Relaxed structures: InGaP2

In InGaP2, every In atom was replaced by B or Al. Each began in the structure of InGaP2, and the atoms and the lattice relaxed within its symmetry.

InGaP2 (P-4m2), relaxed in PBEsol (VASP):
{"group": "P-4m2", "cell": {"a": 3.989, "c": 5.691}, "sites": [["Ga", "1a", 0, 0, 0], ["In", "1c", 0.5, 0.5, 0.5], ["P", "2g", 0, 0.5, 0.2288]]}

InGaP2 (P-4m2), relaxed in PBE (GPAW):
{"group": "P-4m2", "cell": {"a": 4.054, "c": 5.772}, "sites": [["Ga", "1a", 0, 0, 0], ["In", "1c", 0.5, 0.5, 0.5], ["P", "2g", 0, 0.5, 0.2314]]}

BGaP2 (P-4m2), relaxed in PBE (GPAW):
{"group": "P-4m2", "cell": {"a": 3.516, "c": 5.224}, "sites": [["B", "1c", 0.5, 0.5, 0.5], ["Ga", "1a", 0, 0, 0], ["P", "2g", 0, 0.5, 0.2935]]}
